Crystal record: ScAlPAs (Pmm2)

ScAlPAs was modelled from InAlPAs (Pmm2; itself made from In2PAs by substitution) by replacing In by Sc.

PBEsol: plane-wave DFT (GPAW), gave the structure
HSE06: hybrid DFT (VASP), at the PBEsol geometry
PET-OMAD-S: machine-learned potential, relaxed for itself
r2SCAN: meta-GGA DFT (VASP), at the PBEsol geometry

Computing times, on virtual CPUs of a shared server
Method | k-points | One run
PBEsol (GPAW) | 9×9×6 | 98 s on 2 CPUs
r2SCAN (VASP) | 9×9×6 | not given
HSE06 (VASP) | 5×5×4 | not given
PET-OMAD-S | n/a | under 1 s on 1 CPU
One run is the wall time to compute the 4-atom cell from scratch, at fixed geometry with those k-points, plus any analysis of its bands, orbitals and charges, which differs between methods.

The HSE06 k-mesh misses a band edge, which was reached by a step of 0.24 eV along the PBEsol bands. The formation energy's elemental references include orthorhombic P.

The crystal is orthorhombic (Pmm2). Its primitive cell in fractional coordinates:
a, b, c = 4.058, 3.983, 5.962 Å; α, β, γ = 90°, 90°, 90°
Al 0 0.5 0.2581
P 0 0 0.4821
As 0.5 0.5 0.0205
Sc 0.5 0 0.7393

Sc has 2 As at 2.60 and 2 P at 2.54 Å; Al has 2 As at 2.47 and 2 P at 2.40 Å.

At 0 K, PBEsol finds no imaginary vibration at the zone centre.

Property | Method and value
Band gap (eV) | PBEsol gives 0.75, HSE06 gives 1.66, r2SCAN gives 1.17
Formation energy (eV/atom) | PBEsol gives −0.618, PET-OMAD-S gives −0.633
Volume per atom (Å³) | PBEsol gives 24.09, PET-OMAD-S gives 24.02
Bulk modulus (GPa) | PBEsol gives 69, PET-OMAD-S gives 69
Harmonic-mean electron mass (m_e) | PBEsol gives 0.472, r2SCAN gives 0.479
Harmonic-mean hole mass (m_e) | PBEsol gives 0.92, r2SCAN gives 0.97
Shear modulus (GPa) | PBEsol gives 9, PET-OMAD-S gives 9

In PBEsol the gap is indirect; the valence edge is mainly As p, Sc d and P p; the conduction edge is mainly Sc d and Al s.